Crystal record: KFeTe2 (C2/c)

The starting structure is that of KFeSe2 (C2/c), with Se replaced by Te.

Our DFT code relaxed the cell in PBE, with our DFT code's soft PAW datasets, plane waves to 420 eV, Gaussian smearing of 0.02 eV. That geometry also served for the hybrid HSE06 (our DFT code), PBE+U (VASP; U = 4 eV on Fe d) and mBJ (VASP).

Computing times, on virtual CPUs of a shared Intel Xeon (Granite Rapids) server
Method | k-points | One run
PBE (our DFT code) | 4×4×5 | 1.9 min on 4 CPUs
PBE+U (VASP) | 4×4×5 | not given
mBJ (VASP) | 4×4×5 | not given
HSE06 (our DFT code) | 2×2×3 | 9.4 min on 1 CPU
One run is the wall time to compute the 8-atom cell from scratch, at fixed geometry with those k-points, plus any analysis of its bands, orbitals and charges, which differs between methods.

The HSE06 k-mesh misses a band edge, which was reached by a step of 0.25 eV along the PBE bands. Spin-orbit coupling is left out of the properties listed below, though the crystal holds Te. In PBE+U, the valence edge lies off the points of symmetry and was only roughly located, which at times puts the hole mass 10% or more off. Bulk KFeTe2 was computed with one antiparallel order, which can lower its symmetry. At its relaxed geometry under PBE, the parallel order ends about 260 meV per magnetic atom higher, and no other order was tried.

Property | Method and value
Band gap (eV) | PBE gives 0.27, HSE06 gives 1.25, PBE+U gives 0.55, mBJ gives 0.59
Formation energy (eV/atom) | PBE gives −0.472
Volume per atom (Å³) | PBE gives 33.81
Harmonic-mean hole mass (m_e) | PBE+U gives 0.78

The machine-learned potential SevenNet-0 has no result, as it relaxes the parent to another structure.

The crystal is monoclinic (C2/c). Its primitive cell in extended XYZ format, in Å:
8
Lattice="2.7627 2.7526 -6.3512 2.7627 2.7526 6.3512 2.2095 -5.5059 0" pbc="T T T"
K 4.42 -1.377 1.678
K 3.315 1.376 -1.678
Fe 4.42 -1.377 -6.325
Fe 3.315 1.376 6.325
Te 1.351 0.527 1.48
Te 5.279 2.225 1.48
Te 6.384 -0.528 -1.48
Te 2.455 -2.226 -1.48

K has 8 Te at 3.62 to 3.82 Å; Fe has 4 Te at 2.54 to 2.56 Å.